Crystal record: Hg2SnMgO4 (P4mm)

Hg2SnMgO4 was derived from Cd2SnZnO4 (P4mm; itself made from SnO by substitution) by replacing Zn by Mg, then replacing Cd by Hg.

We optimised the atoms and lattice with plane-wave rVV10 in VASP, keeping the symmetry. We then ran r2SCAN (our DFT code) on the result.

Computing times, on virtual CPUs of a shared Intel Xeon (Granite Rapids) server
Method | k-points | One run
rVV10 (VASP) | 9×9×5 | not given
r2SCAN (our DFT code) | 9×9×5 | 45 s on 1 CPU
HSE06 (our DFT code) | 5×5×3 | 2.9 min on 1 CPU
One run is the wall time to compute the 8-atom cell from scratch, at fixed geometry with those k-points, plus any analysis of its bands, orbitals and charges, which differs between methods.

A machine-learned potential finds that this structure, once disturbed, distorts and gains at least 198 meV per atom. The density of states is a broadened average over interpolated bands, and can be 20% or more from the value at the Fermi level itself. The orbitals' densities at the program's own Fermi level add up to more than the rVV10 density of states. Two such values in three are over 10% too low, and some by half. The geometry comes from the rVV10 functional, which tends to make lattice constants too large, by up to about 3%.

The crystal is tetragonal (P4mm). Its primitive cell in POSCAR format:
Hg2SnMgO4
1.0
4.0116 0 0
0 4.0116 0
0 0 7.6981
O Mg Hg Sn
4 1 2 1
Direct
0.5 0 0.9897
0 0.5 0.9897
0.5 0 0.5661
0 0.5 0.5661
0 0 0.5763
0.5 0.5 0.388
0.5 0.5 0.8141
0 0 0.1099

Method | Formation energy (eV/atom) | Volume per atom (Å³) | Density of states at E_F (states/eV per atom)
rVV10 | −1.032 | 15.49 | 0.16
r2SCAN | n/a | n/a | 0.08

It has no band gap in rVV10. Local-orbital PBE in the program CP2K has no result, as it failed a test of convergence.